MnSeO3F (P21/c)

The starting structure is that of FeSeO3F (P21/c), with Fe replaced by Mn.

Method
VASP relaxed the atoms and the lattice in PBE+U, with PBE PAW potentials (O, F, Mn_pv, Se), a 520 eV cutoff, Gaussian smearing of 0.05 eV, U = 3.9 eV on Mn d and 5×4×2 k-points along the computed cell's own vectors. r2SCAN was run once at that geometry, with no U, from the same starting spins. The spins are collinear and spin–orbit coupling is left out, so no moment has an orbital part. An atom's moment is the part within a sphere round it, so the atoms' moments needn't add up to the cell's. In a test, such moments on V to Ni lay typically 0.2 to 0.4 μB from measured ordered moments. In a test, a search of spin orders like the one below ended with antiparallel spins for three in four known antiferromagnets, and with parallel ones for seven in eight ferromagnets.

Computing times, on virtual CPUs of a shared server
Method | k-points | Work | Runs | Total CPU time
PBE+U (VASP) | 5×4×2 | 1 cell of 24 atoms, relaxed | 4 | 3 h
r2SCAN (VASP) | 5×4×2 | 1 cell of 24 atoms, fixed geometry | 1 | 78 min
A total includes any relaxation, mostly from another method's geometry, and further runs for band edges, spin states, other properties or references, whose cells and meshes can differ.

The PBE+U formation energy is against the pure elements, each relaxed by the same method but with no U on Mn. It includes the fitted corrections of Wang et al. (2021) that the Materials Project uses: −0.687 eV for each O, −0.462 eV for each F and −1.668 eV for each Mn. In a test on known compounds, such values lay typically 0.05 eV per atom from measured enthalpies, and over 0.18 in one case of ten. It doesn't show whether the crystal is stable against other compounds.

Structure
The crystal is monoclinic (P21/c). Its 24-atom cell in extended XYZ format, in Å:
24
Lattice="4.9903 0 0.0038 0 5.5264 0 -3.3629 0 11.7372" pbc="T T T"
O -1.054 3.452 4.021
O -2.735 4.838 9.889
O 2.681 2.075 7.72
O 4.362 0.689 1.852
O 1.707 2.321 5.021
O 0.025 0.442 10.89
O -0.079 3.206 6.72
O 1.602 5.084 0.851
O 2.257 2.242 2.469
O 0.575 0.522 8.338
O -0.629 3.285 9.272
O 1.052 5.005 3.403
F 3.629 3.291 0.042
F 1.948 4.999 5.911
F -2.002 2.236 11.699
F -0.32 0.528 5.83
Mn 2.878 1.393 0.83
Mn 1.197 1.37 6.698
Mn -1.251 4.134 10.911
Mn 0.431 4.156 5.043
Se 3.069 1.933 3.965
Se 1.388 0.831 9.834
Se -1.442 3.594 7.776
Se 0.239 4.696 1.907

Spin moments in μB, in the same order of atoms:
PBE+U: −0.03 −0.03 −0.03 −0.03 0.00 0.00 0.00 0.00 −0.05 −0.05 −0.05 −0.05 0.03 0.03 0.03 0.03 3.90 3.90 3.90 3.90 0.03 0.03 0.03 0.03
r2SCAN: −0.01 −0.01 −0.01 −0.01 0.02 0.02 0.02 0.02 −0.02 −0.02 −0.02 −0.02 0.05 0.05 0.05 0.05 3.78 3.78 3.78 3.78 0.04 0.04 0.04 0.04

Results
Net spin moment of the 24-atom cell: PBE+U gives 16.00 μB, r2SCAN gives 16.00 μB
Formation energy: PBE+U gives −1.809 eV/atom
Volume: PBE+U gives 13.49 Å³ per atom

In PBE+U the state given has parallel spins, and a gap at the computed k-points. Its spins started with sizes of 5 μB on Mn. The crystal was first relaxed from a start with parallel spins, and two other patterns of signs were then tried at that geometry. The first state is the one given. The nearest other had antiparallel spins that cancel, and lay 8 meV per atom of Mn above it. So small a difference leaves the true order open. The relaxation kept the symmetry of the atoms and their starting spins. Any distortions of under 0.02 Å were then averaged out.